Relaxed structures: Mg6RhIn2

In Mg6RhIn2, every Rh atom was replaced by Ru, Pd or Pt. Each began in the structure of Mg6RhIn2, and the atoms and the lattice relaxed within its symmetry.

Mg6RhIn2 (P-62m), relaxed in PBEsol (our DFT code):
{"group": "P-62m", "cell": {"a": 8.088, "c": 3.252}, "sites": [["In", "2d", "1/3", "2/3", 0.5], ["Mg", "3f", 0, 0.357, 0], ["Mg", "3g", 0, 0.7408, 0.5], ["Rh", "1a", 0, 0, 0]]}

Mg6RhIn2 (P-62m), relaxed in MS1 (VASP):
{"group": "P-62m", "cell": {"a": 8.119, "c": 3.267}, "sites": [["In", "2d", "1/3", "2/3", 0.5], ["Mg", "3f", 0, 0.3584, 0], ["Mg", "3g", 0, 0.7413, 0.5], ["Rh", "1a", 0, 0, 0]]}

Mg6RhIn2 (P-62m), relaxed in SCAN (VASP):
{"group": "P-62m", "cell": {"a": 8.028, "c": 3.268}, "sites": [["In", "2d", "1/3", "2/3", 0.5], ["Mg", "3f", 0, 0.3595, 0], ["Mg", "3g", 0, 0.7426, 0.5], ["Rh", "1a", 0, 0, 0]]}

Mg6RhIn2 (P-62m), relaxed in vdW-DF-cx (SIESTA):
{"group": "P-62m", "cell": {"a": 8.15, "c": 3.286}, "sites": [["In", "2d", "1/3", "2/3", 0.5], ["Mg", "3f", 0, 0.3582, 0], ["Mg", "3g", 0, 0.7413, 0.5], ["Rh", "1a", 0, 0, 0]]}

Mg6RuIn2 (P-62m), unstable to distortion according to a learned potential, relaxed in PBEsol (our DFT code):
{"group": "P-62m", "cell": {"a": 8.107, "c": 3.262}, "sites": [["In", "2d", "1/3", "2/3", 0.5], ["Mg", "3f", 0, 0.3511, 0], ["Mg", "3g", 0, 0.7402, 0.5], ["Ru", "1a", 0, 0, 0]]}

Mg6RuIn2 (P-62m), unstable to distortion according to a learned potential, relaxed in MS1 (VASP):
{"group": "P-62m", "cell": {"a": 8.129, "c": 3.292}, "sites": [["In", "2d", "1/3", "2/3", 0.5], ["Mg", "3f", 0, 0.3524, 0], ["Mg", "3g", 0, 0.7414, 0.5], ["Ru", "1a", 0, 0, 0]]}

Mg6RuIn2 (P-62m), unstable to distortion according to a learned potential, relaxed in vdW-DF-cx (SIESTA):
{"group": "P-62m", "cell": {"a": 8.187, "c": 3.274}, "sites": [["In", "2d", "1/3", "2/3", 0.5], ["Mg", "3f", 0, 0.3517, 0], ["Mg", "3g", 0, 0.7388, 0.5], ["Ru", "1a", 0, 0, 0]]}

Mg6PdIn2 (P-62m), relaxed in PBEsol (our DFT code):
{"group": "P-62m", "cell": {"a": 8.008, "c": 3.395}, "sites": [["In", "2d", "1/3", "2/3", 0.5], ["Mg", "3f", 0, 0.3649, 0], ["Mg", "3g", 0, 0.7423, 0.5], ["Pd", "1a", 0, 0, 0]]}

Mg6PdIn2 (P-62m), relaxed in MS1 (VASP):
{"group": "P-62m", "cell": {"a": 8.032, "c": 3.427}, "sites": [["In", "2d", "1/3", "2/3", 0.5], ["Mg", "3f", 0, 0.3669, 0], ["Mg", "3g", 0, 0.744, 0.5], ["Pd", "1a", 0, 0, 0]]}

Mg6PdIn2 (P-62m), relaxed in vdW-DF-cx (SIESTA):
{"group": "P-62m", "cell": {"a": 8.082, "c": 3.416}, "sites": [["In", "2d", "1/3", "2/3", 0.5], ["Mg", "3f", 0, 0.3653, 0], ["Mg", "3g", 0, 0.7422, 0.5], ["Pd", "1a", 0, 0, 0]]}

Mg6PtIn2 (P-62m), relaxed in PBEsol (our DFT code):
{"group": "P-62m", "cell": {"a": 7.971, "c": 3.425}, "sites": [["In", "2d", "1/3", "2/3", 0.5], ["Mg", "3f", 0, 0.3619, 0], ["Mg", "3g", 0, 0.744, 0.5], ["Pt", "1a", 0, 0, 0]]}

Mg6PtIn2 (P-62m), relaxed in MS1 (VASP):
{"group": "P-62m", "cell": {"a": 7.989, "c": 3.458}, "sites": [["In", "2d", "1/3", "2/3", 0.5], ["Mg", "3f", 0, 0.3633, 0], ["Mg", "3g", 0, 0.7463, 0.5], ["Pt", "1a", 0, 0, 0]]}

Mg6PtIn2 (P-62m), relaxed in SCAN (VASP):
{"group": "P-62m", "cell": {"a": 7.87, "c": 3.494}, "sites": [["In", "2d", "1/3", "2/3", 0.5], ["Mg", "3f", 0, 0.3648, 0], ["Mg", "3g", 0, 0.75, 0.5], ["Pt", "1a", 0, 0, 0]]}

Mg6PtIn2 (P-62m), relaxed in vdW-DF-cx (SIESTA):
{"group": "P-62m", "cell": {"a": 8.031, "c": 3.452}, "sites": [["In", "2d", "1/3", "2/3", 0.5], ["Mg", "3f", 0, 0.3615, 0], ["Mg", "3g", 0, 0.7435, 0.5], ["Pt", "1a", 0, 0, 0]]}
